Relaxed structures: TiCo2Al

Biaxial strain was applied to TiCo2Al in the (110) plane. Positive strain is tensile. Indices refer to the conventional cell of the ordered crystal (P4/mmm). On the cubic axes of the simpler crystal in which Al and Ti aren't told apart, (110) is of the type {100}. The atoms and the rest of the lattice relaxed, so that the only stress is the imposed one.

TiCo2Al (P4/mmm), +1% biaxial strain in the (110) plane, spin-polarized, relaxed in PBE (VASP):
{"group": "Cmmm", "cell": {"a": 5.771, "b": 5.874, "c": 2.959}, "sites": [["Al", "2b", 0, 0.5, 0], ["Co", "4f", 0.25, 0.25, 0.5], ["Ti", "2a", 0, 0, 0]]}

TiCo2Al (P4/mmm), +2% biaxial strain in the (110) plane, spin-polarized, relaxed in PBE (VASP):
{"group": "Cmmm", "cell": {"a": 5.728, "b": 5.932, "c": 2.988}, "sites": [["Al", "2b", 0, 0.5, 0], ["Co", "4f", 0.25, 0.25, 0.5], ["Ti", "2a", 0, 0, 0]]}

TiCo2Al (P4/mmm), +3% biaxial strain in the (110) plane, spin-polarized, relaxed in PBE (VASP) (doubtful):
{"group": "Cmmm", "cell": {"a": 5.681, "b": 5.99, "c": 3.018}, "sites": [["Al", "2b", 0, 0.5, 0], ["Co", "4f", 0.25, 0.25, 0.5], ["Ti", "2a", 0, 0, 0]]}

TiCo2Al (P4/mmm), +3% biaxial strain in the (110) plane, other dimensions held, spin-polarized, relaxed in PBE (VASP):
{"group": "Cmmm", "cell": {"a": 5.816, "b": 5.99, "c": 3.018}, "sites": [["Al", "2b", 0, 0.5, 0], ["Co", "4f", 0.25, 0.25, 0.5], ["Ti", "2a", 0, 0, 0]]}
